Relaxed structures: Si4GeSn3

In Si4GeSn3, every Si atom was replaced by Zr, Nb, Mo or Pb. Each began in the structure of Si4GeSn3, and the atoms and the lattice relaxed within its symmetry.

Si4GeSn3 (P-43m), relaxed in TM (VASP):
{"group": "P-43m", "cell": {"a": 5.862}, "sites": [["Ge", "1a", 0, 0, 0], ["Si", "4e", 0.2398, 0.2398, 0.2398], ["Sn", "3c", 0, 0.5, 0.5]]}

Si4GeSn3 (P-43m), relaxed in HSE06 (our DFT code):
{"group": "P-43m", "cell": {"a": 5.895}, "sites": [["Ge", "1a", 0, 0, 0], ["Si", "4e", 0.2405, 0.2405, 0.2405], ["Sn", "3c", 0, 0.5, 0.5]]}

Si4GeSn3 (P-43m), relaxed in BLYP (SIESTA):
{"group": "P-43m", "cell": {"a": 6.105}, "sites": [["Ge", "1a", 0, 0, 0], ["Si", "4e", 0.2411, 0.2411, 0.2411], ["Sn", "3c", 0, 0.5, 0.5]]}

Zr4GeSn3 (P-43m), unstable to distortion according to a learned potential, relaxed in PBEsol (our DFT code):
{"group": "P-43m", "cell": {"a": 6.375}, "sites": [["Ge", "1a", 0, 0, 0], ["Sn", "3c", 0, 0.5, 0.5], ["Zr", "4e", 0.2346, 0.2346, 0.2346]]}

Zr4GeSn3 (P-43m), unstable to distortion according to a learned potential, relaxed in TM (VASP):
{"group": "P-43m", "cell": {"a": 6.396}, "sites": [["Ge", "1a", 0, 0, 0], ["Sn", "3c", 0, 0.5, 0.5], ["Zr", "4e", 0.2347, 0.2347, 0.2347]]}

Zr4GeSn3 (P-43m), unstable to distortion according to a learned potential, relaxed in HSE06 (our DFT code):
{"group": "P-43m", "cell": {"a": 6.454}, "sites": [["Ge", "1a", 0, 0, 0], ["Sn", "3c", 0, 0.5, 0.5], ["Zr", "4e", 0.2366, 0.2366, 0.2366]]}

Nb4GeSn3 (P-43m), unstable to distortion according to a learned potential, relaxed in PBEsol (our DFT code):
{"group": "P-43m", "cell": {"a": 6.115}, "sites": [["Ge", "1a", 0, 0, 0], ["Nb", "4e", 0.233, 0.233, 0.233], ["Sn", "3c", 0, 0.5, 0.5]]}

Nb4GeSn3 (P-43m), unstable to distortion according to a learned potential, relaxed in TM (VASP):
{"group": "P-43m", "cell": {"a": 6.127}, "sites": [["Ge", "1a", 0, 0, 0], ["Nb", "4e", 0.2326, 0.2326, 0.2326], ["Sn", "3c", 0, 0.5, 0.5]]}

Nb4GeSn3 (P-43m), unstable to distortion according to a learned potential, relaxed in HSE06 (our DFT code):
{"group": "P-43m", "cell": {"a": 6.159}, "sites": [["Ge", "1a", 0, 0, 0], ["Nb", "4e", 0.2335, 0.2335, 0.2335], ["Sn", "3c", 0, 0.5, 0.5]]}

Mo4GeSn3 (P-43m), spin-polarized, unstable to distortion according to a learned potential, relaxed in PBEsol (our DFT code):
{"group": "P-43m", "cell": {"a": 6.024}, "sites": [["Ge", "1a", 0, 0, 0], ["Mo", "4e", 0.2342, 0.2342, 0.2342], ["Sn", "3c", 0, 0.5, 0.5]]}

Mo4GeSn3 (P-43m), spin-polarized, unstable to distortion according to a learned potential, relaxed in TM (VASP):
{"group": "P-43m", "cell": {"a": 6.051}, "sites": [["Ge", "1a", 0, 0, 0], ["Mo", "4e", 0.234, 0.234, 0.234], ["Sn", "3c", 0, 0.5, 0.5]]}

Mo4GeSn3 (P-43m), spin-polarized, unstable to distortion according to a learned potential, relaxed in HSE06 (our DFT code):
{"group": "P-43m", "cell": {"a": 6.11}, "sites": [["Ge", "1a", 0, 0, 0], ["Mo", "4e", 0.2349, 0.2349, 0.2349], ["Sn", "3c", 0, 0.5, 0.5]]}

Pb4GeSn3 (P-43m), relaxed in PBEsol (our DFT code):
{"group": "P-43m", "cell": {"a": 6.63}, "sites": [["Ge", "1a", 0, 0, 0], ["Pb", "4e", 0.2416, 0.2416, 0.2416], ["Sn", "3c", 0, 0.5, 0.5]]}

Pb4GeSn3 (P-43m), relaxed in TM (VASP):
{"group": "P-43m", "cell": {"a": 6.619}, "sites": [["Ge", "1a", 0, 0, 0], ["Pb", "4e", 0.2413, 0.2413, 0.2413], ["Sn", "3c", 0, 0.5, 0.5]]}

Pb4GeSn3 (P-43m), relaxed in HSE06 (our DFT code):
{"group": "P-43m", "cell": {"a": 6.649}, "sites": [["Ge", "1a", 0, 0, 0], ["Pb", "4e", 0.242, 0.242, 0.242], ["Sn", "3c", 0, 0.5, 0.5]]}

Pb4GeSn3 (P-43m), relaxed in BLYP (SIESTA):
{"group": "P-43m", "cell": {"a": 6.956}, "sites": [["Ge", "1a", 0, 0, 0], ["Pb", "4e", 0.2421, 0.2421, 0.2421], ["Sn", "3c", 0, 0.5, 0.5]]}
